Relaxed structures: Y2Sc5InN8

In Y2Sc5InN8, every In atom was replaced by Al or Ga. Each began in the structure of Y2Sc5InN8, and the atoms and the lattice relaxed within its symmetry.

Y2Sc5InN8 (C222), relaxed in optB86b-vdW (VASP):
{"group": "C222", "cell": {"a": 6.549, "b": 9.218, "c": 6.553}, "sites": [["In", "2d", 0, 0, 0.5], ["N", "4g", 0, 0.2465, 0], ["N", "4h", 0, 0.2607, 0.5], ["N", "8l", 0.244, 0.4919, 0.2417], ["Sc", "2a", 0, 0, 0], ["Sc", "2b", 0, 0.5, 0], ["Sc", "2c", 0, 0.5, 0.5], ["Sc", "4k", 0.25, 0.25, 0.2464], ["Y", "4k", 0.25, 0.25, 0.7487]]}

Y2Sc5InN8 (C222), relaxed in SCAN (VASP):
{"group": "C222", "cell": {"a": 6.556, "b": 9.225, "c": 6.56}, "sites": [["In", "2d", 0, 0, 0.5], ["N", "4g", 0, 0.2468, 0], ["N", "4h", 0, 0.2599, 0.5], ["N", "8l", 0.2447, 0.4918, 0.2425], ["Sc", "2a", 0, 0, 0], ["Sc", "2b", 0, 0.5, 0], ["Sc", "2c", 0, 0.5, 0.5], ["Sc", "4k", 0.25, 0.25, 0.2473], ["Y", "4k", 0.25, 0.25, 0.7491]]}

Y2Sc5AlN8 (C222), relaxed in PBEsol (Quantum ESPRESSO):
{"group": "C222", "cell": {"a": 6.441, "b": 9.034, "c": 6.444}, "sites": [["Al", "2d", 0, 0, 0.5], ["N", "4g", 0, 0.2508, 0], ["N", "4h", 0, 0.2439, 0.5], ["N", "8l", 0.2466, 0.0079, 0.2547], ["Sc", "2a", 0, 0, 0], ["Sc", "2b", 0, 0.5, 0], ["Sc", "2c", 0, 0.5, 0.5], ["Sc", "4k", 0.25, 0.25, 0.2514], ["Y", "4k", 0.25, 0.25, 0.7476]]}

Y2Sc5AlN8 (C222), relaxed in optB86b-vdW (VASP):
{"group": "C222", "cell": {"a": 6.474, "b": 9.081, "c": 6.477}, "sites": [["Al", "2d", 0, 0, 0.5], ["N", "4g", 0, 0.251, 0], ["N", "4h", 0, 0.2431, 0.5], ["N", "8l", 0.2463, 0.0078, 0.2552], ["Sc", "2a", 0, 0, 0], ["Sc", "2b", 0, 0.5, 0], ["Sc", "2c", 0, 0.5, 0.5], ["Sc", "4k", 0.25, 0.25, 0.2515], ["Y", "4k", 0.25, 0.25, 0.7475]]}

Y2Sc5AlN8 (C222), relaxed in SCAN (VASP):
{"group": "C222", "cell": {"a": 6.478, "b": 9.091, "c": 6.481}, "sites": [["Al", "2d", 0, 0, 0.5], ["N", "4g", 0, 0.2515, 0], ["N", "4h", 0, 0.2419, 0.5], ["N", "8l", 0.2462, 0.0079, 0.2558], ["Sc", "2a", 0, 0, 0], ["Sc", "2b", 0, 0.5, 0], ["Sc", "2c", 0, 0.5, 0.5], ["Sc", "4k", 0.25, 0.25, 0.2522], ["Y", "4k", 0.25, 0.25, 0.7475]]}

Y2Sc5AlN8 (C222), relaxed in LDA (CP2K):
{"group": "C222", "cell": {"a": 6.389, "b": 8.963, "c": 6.393}, "sites": [["Al", "2d", 0, 0, 0.5], ["N", "4g", 0, 0.2507, 0], ["N", "4h", 0, 0.2441, 0.5], ["N", "8l", 0.2465, 0.0078, 0.2547], ["Sc", "2a", 0, 0, 0], ["Sc", "2b", 0, 0.5, 0], ["Sc", "2c", 0, 0.5, 0.5], ["Sc", "4k", 0.25, 0.25, 0.2514], ["Y", "4k", 0.25, 0.25, 0.7476]]}

Y2Sc5GaN8 (C222), relaxed in optB86b-vdW (VASP):
{"group": "C222", "cell": {"a": 6.497, "b": 9.126, "c": 6.499}, "sites": [["Ga", "2d", 0, 0, 0.5], ["N", "4g", 0, 0.249, 0], ["N", "4h", 0, 0.2527, 0.5], ["N", "8l", 0.2494, 0.492, 0.2491], ["Sc", "2a", 0, 0, 0], ["Sc", "2b", 0, 0.5, 0], ["Sc", "2c", 0, 0.5, 0.5], ["Sc", "4k", 0.25, 0.25, 0.2497], ["Y", "4k", 0.25, 0.25, 0.7473]]}

Y2Sc5GaN8 (C222), relaxed in SCAN (VASP):
{"group": "C222", "cell": {"a": 6.498, "b": 9.133, "c": 6.506}, "sites": [["Ga", "2d", 0, 0, 0.5], ["N", "4g", 0, 0.2495, 0], ["N", "4h", 0, 0.2514, 0.5], ["N", "8l", 0.25, 0.4918, 0.2502], ["Sc", "2a", 0, 0, 0], ["Sc", "2b", 0, 0.5, 0], ["Sc", "2c", 0, 0.5, 0.5], ["Sc", "4k", 0.25, 0.25, 0.2505], ["Y", "4k", 0.25, 0.25, 0.7474]]}

Y2Sc5GaN8 (C222), relaxed in LDA (CP2K):
{"group": "C222", "cell": {"a": 6.411, "b": 9.008, "c": 6.414}, "sites": [["Ga", "2d", 0, 0, 0.5], ["N", "4g", 0, 0.2487, 0], ["N", "4h", 0, 0.2534, 0.5], ["N", "8l", 0.2493, 0.492, 0.2488], ["Sc", "2a", 0, 0, 0], ["Sc", "2b", 0, 0.5, 0], ["Sc", "2c", 0, 0.5, 0.5], ["Sc", "4k", 0.25, 0.25, 0.2495], ["Y", "4k", 0.25, 0.25, 0.7472]]}
